Crystal record: PtHf4C4Sn (P3m1)

PtHf4C4Sn was built from GeSi4C4Sn (P3m1; itself made from SiC by substitution) by replacing Si by Ta, then replacing Ge by Pt, then replacing Ta by Hf.

Structure relaxed by r2SCAN in the program VASP. Relaxed separately: PBEsol (GPAW) and the machine-learned potential PET-OMat-S.

Computing times, on virtual CPUs of a shared server
Method | k-points | One run
r2SCAN (VASP) | 10×10×2 | not given
r2SCAN (GPAW) | 10×10×2 | 7.6 min on 8 CPUs
PBEsol (GPAW) | 10×10×2 | 2.8 min on 2 CPUs
r2SCAN+rVV10 (VASP) | 10×10×2 | not given
PET-OMat-S | n/a | under 1 s on 1 CPU
One run is the wall time to compute the 10-atom cell from scratch, at fixed geometry with those k-points, plus any analysis of its bands, orbitals and charges, which differs between methods.

The formation energy's elemental references include diamond-cubic C.

The crystal is trigonal (P3m1). Its primitive cell in fractional coordinates:
a, b, c = 3.61, 3.61, 15.462 Å; α, β, γ = 90°, 90°, 120°
C 0 0 0.9562
C 0.6667 0.3333 0.3203
C 0.3333 0.6667 0.1381
C 0.3333 0.6667 0.7811
Hf 0 0 0.8193
Hf 0.3333 0.6667 0.9983
Hf 0.6667 0.3333 0.1804
Hf 0.3333 0.6667 0.6433
Pt 0 0 0.5449
Sn 0 0 0.368

Formation energy (eV/atom): r2SCAN gives −0.353, PBEsol gives −0.123, PET-OMat-S gives −0.226
Volume per atom (Å³): r2SCAN gives 17.45, PBEsol gives 17.25, PET-OMat-S gives 17.70
Bulk modulus (GPa): PET-OMat-S gives 126

It has no band gap in r2SCAN.

At 0 K, PET-OMat-S finds no imaginary vibration in a supercell of 40 atoms.